Relaxed structures: GeS2

One point defect at a time was put into strained GeS2: S-on-Ge antisite; S vacancy; H interstitial. The perfect cell has 36 atoms. Its lattice was held, and the atoms relaxed.

GeS2 (Ibam), under -2.4% of biaxial strain in the (001) plane, relaxed in rVV10:
{"group": "Ibam", "cell": {"a": 5.658, "b": 8.782, "c": 5.961}, "sites": [["Ge", "4a", 0, 0, 0.25], ["S", "8j", 0.2255, 0.1293, 0]]}

A neutral S-on-Ge antisite in GeS2 (Ibam), under -2.4% of biaxial strain in the (001) plane, 36-atom cell, relaxed in rVV10:
36
Lattice="4.3907 2.829 8.9422 -4.3907 -2.829 8.9422 8.782 -5.6571 0" pbc="T T T"
Ge 4.391 -2.829 1.5
Ge 0 0 1.461
S 5.521 -4.112 2.99
S 3.261 -1.545 2.99
Ge 4.391 -2.829 4.476
S 0 0 4.464
S 5.519 -7.197 5.948
S 3.263 1.54 5.948
S 7.702 -4.299 6.022
S 3.228 -4.078 5.97
S 5.554 -1.579 5.97
S 1.08 -1.358 6.022
Ge 4.391 -2.829 7.465
Ge 0 0 7.464
S 3.23 -7.23 8.915
S 5.551 1.573 8.915
S 1.135 -4.38 8.952
S 9.941 -4.397 8.951
S 5.522 -4.111 8.951
S 3.26 -1.547 8.951
S -1.159 -1.26 8.951
S 7.647 -1.277 8.952
Ge 4.391 -2.829 10.441
Ge 0 0 10.431
S 5.474 -7.124 11.836
S 3.308 1.467 11.836
S 7.625 -4.399 11.92
S 3.25 -4.1 11.934
S 5.532 -1.558 11.934
S 1.157 -1.259 11.92
Ge 4.391 -2.829 13.423
Ge 0 0 13.408
S 5.527 -4.103 14.913
S 3.255 -1.554 14.913
Ge 4.391 -2.829 16.405
Ge 0 0 16.375

A neutral S vacancy in GeS2 (Ibam), under -2.4% of biaxial strain in the (001) plane, 36-atom cell, relaxed in rVV10:
35
Lattice="4.3907 2.829 8.9422 -4.3907 -2.829 8.9422 8.782 -5.6571 0" pbc="T T T"
Ge 0.051 -0.138 1.486
Ge 4.441 -2.852 1.719
S 10.131 -4.692 2.981
S 5.795 -4.208 2.981
Ge 4.441 -2.852 4.242
Ge 0.051 -0.138 4.475
S 3.263 -4.049 5.801
S 5.458 -1.46 5.762
S 5.461 -7.203 5.943
S 7.678 -4.406 5.861
S 3.152 1.596 5.98
S 1.113 -1.34 6.068
Ge 4.36 -2.73 7.307
Ge 8.728 -5.635 7.45
S 5.523 -4.005 8.803
S 5.503 1.489 8.836
S 3.245 -1.515 8.886
S -1.239 -1.233 8.924
S 3.287 -7.234 9.042
S 9.852 -4.374 8.961
S 1.067 -4.289 9.142
S 7.654 -1.22 9.103
Ge 8.702 -5.662 10.43
Ge 4.434 -2.768 10.379
S 7.592 -4.372 11.923
S 3.364 -4.064 11.923
S 5.575 -1.513 11.923
S 1.014 -1.33 11.923
S 3.309 1.412 11.923
Ge 8.702 -5.662 13.415
Ge 4.434 -2.768 13.467
S 5.523 -4.005 15.043
S 3.245 -1.515 14.959
Ge 8.728 -5.635 16.396
Ge 4.36 -2.73 16.539

A neutral H interstitial in GeS2 (Ibam), under -2.4% of biaxial strain in the (001) plane, 36-atom cell, relaxed in rVV10:
{"group": "C2", "cell": {"a": 10.446, "b": 17.884, "c": 10.446, "beta": 114.42}, "sites": [["Ge", "4c", 0.2348, 0.833, 0.7525], ["Ge", "4c", 0.2349, 0.6625, 0.7525], ["Ge", "4c", 0.2383, 0.3314, 0.7474], ["Ge", "4c", 0.2384, 0.1641, 0.7475], ["Ge", "4c", 0.2398, 0.4973, 0.7471], ["Ge", "4c", 0.2398, 0.9982, 0.7472], ["H", "2b", 0, 0.7478, 0.5], ["S", "4c", 0.0578, 0.5786, 0.7019], ["S", "4c", 0.0578, 0.9169, 0.702], ["S", "4c", 0.0602, 0.2477, 0.7013], ["S", "4c", 0.084, 0.0822, 0.2051], ["S", "4c", 0.084, 0.7478, 0.2038], ["S", "4c", 0.0841, 0.4133, 0.205], ["S", "4c", 0.1765, 0.7478, 0.5629], ["S", "4c", 0.1944, 0.4142, 0.5695], ["S", "4c", 0.1944, 0.0813, 0.5695], ["S", "4c", 0.2093, 0.2477, 0.071], ["S", "4c", 0.2104, 0.5811, 0.074], ["S", "4c", 0.2107, 0.9144, 0.0741]]}
